Relaxed structures: Na2Nb4O11

In Na2Nb4O11, one Na atom in 4 was replaced by Cu or Pb. All runs used one cell of 34 atoms, in which the atoms and the lattice relaxed.

Cu substituting for Na in Na2Nb4O11 (C2/m), 1 in 4, relaxed in PBEsol:
34
Lattice="-0.0144 -7.5184 0.0043 8.1112 -1.8639 -0.9127 1.1299 1.8775 7.9974" pbc="T T T"
O 8.077 -5.631 -0.887
O 8.009 -1.86 -0.881
O 2.728 -7.694 0.316
O 2.805 -3.592 0.326
Cu 5.638 -5.613 0.881
Na 4.413 -1.851 0.858
O 5.835 -7.448 1.221
O 5.817 -3.788 1.277
Nb 1.337 -0.023 1.336
Nb 1.417 -3.744 1.371
O 0.895 -5.63 1.802
O 0.822 -1.897 1.825
Nb 7.296 -7.464 2.295
Nb 7.278 -3.782 2.347
O 7.827 -1.867 2.256
O 8.066 -5.623 2.419
O 2.564 -3.719 3.037
O 2.461 -0.05 3.024
O 6.647 -7.492 3.999
O 6.642 -3.748 4.067
O 1.234 -5.645 4.813
Nb 1.865 -3.762 4.753
O 1.22 -1.881 4.843
Nb 1.874 -0.006 4.769
O 8.275 -5.626 5.296
O 8.283 -1.864 5.285
O 3.357 -0.011 5.696
Nb 7.797 -7.501 5.751
O 3.312 -3.76 5.752
Nb 7.86 -3.746 5.782
Na 4.727 -5.598 6.235
Na 4.746 -1.923 6.228
O 6.315 0.014 6.678
O 6.402 -3.736 6.829
